Crystal record: TlK2InCl4 (P2/m)

This crystal was built from RbK2InCl4 (P2/m) by replacing Rb by Tl.

Method
HSE06: hybrid DFT (our DFT code), gave the structure
r2SCAN: meta-GGA DFT (our DFT code), relaxed for itself
PET-OMAD-S: machine-learned potential, relaxed for itself

Computing times, on virtual CPUs of a shared AMD EPYC server
Method | k-points | One run
HSE06 (our DFT code) | 3×6×3 | 46 s on 2 CPUs
r2SCAN (our DFT code) | 3×6×3 | 46 s on 1 CPU
r2SCAN+rVV10 (our DFT code) | 3×6×3 | 28 s on 1 CPU
TASK (VASP) | 3×6×3 | not given
DD-RSH-CAM (our DFT code) | 2×3×2 | 56 s on 1 CPU
HSE06+BSE (VASP) | 3×5×3 | not given
PET-OMAD-S | n/a | under 1 s on 1 CPU
One run is the wall time to compute the 8-atom cell from scratch, at fixed geometry with those k-points, plus any analysis of its bands, orbitals and charges, which differs between methods. One run of DD-RSH-CAM (our DFT code) leaves out the run for its permittivity. The time of a method with +BSE in its name includes its semilocal bands and screening, but not the run whose gap it borrows.

Spin-orbit coupling is left out of the properties listed below, though the crystal holds Tl.

Structure
The crystal is monoclinic (P2/m). Its primitive cell in POSCAR format:
TlK2InCl4
1.0
7.8508 0 -0.0021
0 4.5334 0
-2.6149 0 7.4557
Cl K Tl In
4 2 1 1
Direct
0.248 0 0.7414
0.752 0 0.2586
0.2539 0.5 0.2589
0.7461 0.5 0.7411
0 0.5 0.5
0.5 0 0.5
0 0 0
0.5 0.5 0

K has 6 Cl at 3.17 to 3.18 Å; Tl has 6 Cl at 3.26 Å; In has 6 Cl at 3.25 Å.

Stability
At 0 K, HSE06 finds no imaginary vibration at the zone centre.

Properties
Property | Method and value
Band gap (eV) | HSE06 gives 3.97, r2SCAN gives 3.44
Formation energy (eV/atom) | HSE06 gives −1.516, r2SCAN gives −1.635, PET-OMAD-S gives −1.415
Volume per atom (Å³) | HSE06 gives 33.17, r2SCAN gives 32.15, PET-OMAD-S gives 30.99
Bulk modulus (GPa) | PET-OMAD-S gives 21
Harmonic-mean electron mass (m_e) | r2SCAN gives 0.497
Shear modulus (GPa) | PET-OMAD-S gives 8

In HSE06 the gap is indirect. The hybrid DD-RSH-CAM in our DFT code disagrees on the band gap, giving 5.23 eV. TASK in the program VASP disagrees on the band gap, giving 5.13 eV. Excitons were added by the Bethe-Salpeter equation (HSE06+BSE, in VASP), on PBEsol bands moved rigidly to the gap of HSE06. The equation's k-mesh and limited bands can put its refractive index 5% off, or 10% near the absorption edge. HSE06's gap is often 1 to 3 eV too narrow in a wide-gap crystal, and about 1 eV in a thin film, which puts the excitons too low by as much, and an index up to 15% too high. In HSE06+BSE, the mean refractive index at 589 nm is 2.13.